Relaxed structures: LuAuH2F2

In LuAuH2F2, every Lu atom was replaced by Sc, Y, Er or Bi. Each began in the structure of LuAuH2F2, and the atoms and the lattice relaxed within its symmetry.

ScAuH2F2 (R3m), held on the lattice of LuAuH2F2, relaxed in PBE+D3(BJ) (VASP):
{"group": "R3m", "cell": {"a": 3.449, "c": 25.504}, "sites": [["Au", "3a", 0, 0, 0.526], ["F", "3a", 0, 0, 0.0879], ["F", "3a", 0, 0, 0.6471], ["H", "3a", 0, 0, 0.3614], ["H", "3a", 0, 0, 0.8614], ["Sc", "3a", 0, 0, 0.0163]]}
